Relaxed structures: Ta2Al

A uniaxial stress strained Ta2Al along [100]. Positive strain is tensile. The atoms and the rest of the lattice relaxed, so that the only stress is the imposed one.

Ta2Al (P42/mnm), -0.5% uniaxial strain along [100], relaxed in r2SCAN (VASP):
{"group": "Pnnm", "cell": {"a": 9.855, "b": 9.916, "c": 5.202}, "sites": [["Al", "2a", 0, 0, 0], ["Al", "4g", 0.0661, 0.7377, 0], ["Al", "4g", 0.2377, 0.4333, 0.5], ["Ta", "4g", 0.0361, 0.6294, 0.5], ["Ta", "4g", 0.1019, 0.8978, 0.5], ["Ta", "4g", 0.1294, 0.4644, 0], ["Ta", "8h", 0.1816, 0.1813, 0.2516]]}

Ta2Al (P42/mnm), -0.5% uniaxial strain along [100], relaxed in PBEsol (VASP):
{"group": "Pnnm", "cell": {"a": 9.803, "b": 9.864, "c": 5.173}, "sites": [["Al", "2a", 0, 0, 0], ["Al", "4g", 0.0661, 0.7373, 0], ["Al", "4g", 0.2373, 0.4333, 0.5], ["Ta", "4g", 0.036, 0.6293, 0.5], ["Ta", "4g", 0.1023, 0.8974, 0.5], ["Ta", "4g", 0.1293, 0.4644, 0], ["Ta", "8h", 0.1817, 0.1814, 0.2518]]}

Ta2Al (P42/mnm), +0.5% uniaxial strain along [100], relaxed in r2SCAN (VASP):
{"group": "Pnnm", "cell": {"a": 9.894, "b": 9.955, "c": 5.189}, "sites": [["Al", "2a", 0, 0, 0], ["Al", "4g", 0.066, 0.7377, 0], ["Al", "4g", 0.2377, 0.4334, 0.5], ["Ta", "4g", 0.0358, 0.6291, 0.5], ["Ta", "4g", 0.1018, 0.8979, 0.5], ["Ta", "4g", 0.1291, 0.4646, 0], ["Ta", "8h", 0.1817, 0.1814, 0.2517]]}

Ta2Al (P42/mnm), +0.5% uniaxial strain along [100], relaxed in PBEsol (VASP):
{"group": "Pnnm", "cell": {"a": 9.84, "b": 9.901, "c": 5.16}, "sites": [["Al", "2a", 0, 0, 0], ["Al", "4g", 0.066, 0.7373, 0], ["Al", "4g", 0.2373, 0.4334, 0.5], ["Ta", "4g", 0.0358, 0.6291, 0.5], ["Ta", "4g", 0.1022, 0.8974, 0.5], ["Ta", "4g", 0.1291, 0.4646, 0], ["Ta", "8h", 0.1818, 0.1815, 0.2519]]}

Ta2Al (P42/mnm), +1% uniaxial strain along [100], relaxed in r2SCAN (VASP):
{"group": "Pnnm", "cell": {"a": 9.884, "b": 10.004, "c": 5.182}, "sites": [["Al", "2a", 0, 0, 0], ["Al", "4g", 0.0658, 0.7377, 0], ["Al", "4g", 0.2377, 0.4332, 0.5], ["Ta", "4g", 0.036, 0.629, 0.5], ["Ta", "4g", 0.1016, 0.8978, 0.5], ["Ta", "4g", 0.129, 0.4649, 0], ["Ta", "8h", 0.1819, 0.1813, 0.2518]]}

Ta2Al (P42/mnm), +1% uniaxial strain along [100], relaxed in PBEsol (VASP):
{"group": "Pnnm", "cell": {"a": 9.829, "b": 9.95, "c": 5.154}, "sites": [["Al", "2a", 0, 0, 0], ["Al", "4g", 0.0657, 0.7373, 0], ["Al", "4g", 0.2374, 0.4331, 0.5], ["Ta", "4g", 0.036, 0.629, 0.5], ["Ta", "4g", 0.102, 0.8973, 0.5], ["Ta", "4g", 0.1291, 0.465, 0], ["Ta", "8h", 0.1819, 0.1813, 0.2519]]}

Ta2Al (P42/mnm), +1% uniaxial strain along [100], other dimensions held, relaxed in r2SCAN (VASP):
{"group": "Pnnm", "cell": {"a": 9.905, "b": 10.004, "c": 5.195}, "sites": [["Al", "2a", 0, 0, 0], ["Al", "4g", 0.0658, 0.7375, 0], ["Al", "4g", 0.2375, 0.4333, 0.5], ["Ta", "4g", 0.0359, 0.6291, 0.5], ["Ta", "4g", 0.1017, 0.8979, 0.5], ["Ta", "4g", 0.1291, 0.4648, 0], ["Ta", "8h", 0.1818, 0.1813, 0.2518]]}

Ta2Al (P42/mnm), +1% uniaxial strain along [100], other dimensions held, relaxed in PBEsol (VASP):
{"group": "Pnnm", "cell": {"a": 9.852, "b": 9.95, "c": 5.166}, "sites": [["Al", "2a", 0, 0, 0], ["Al", "4g", 0.0658, 0.7372, 0], ["Al", "4g", 0.2372, 0.4333, 0.5], ["Ta", "4g", 0.0359, 0.629, 0.5], ["Ta", "4g", 0.1021, 0.8974, 0.5], ["Ta", "4g", 0.1291, 0.4649, 0], ["Ta", "8h", 0.1819, 0.1814, 0.2519]]}
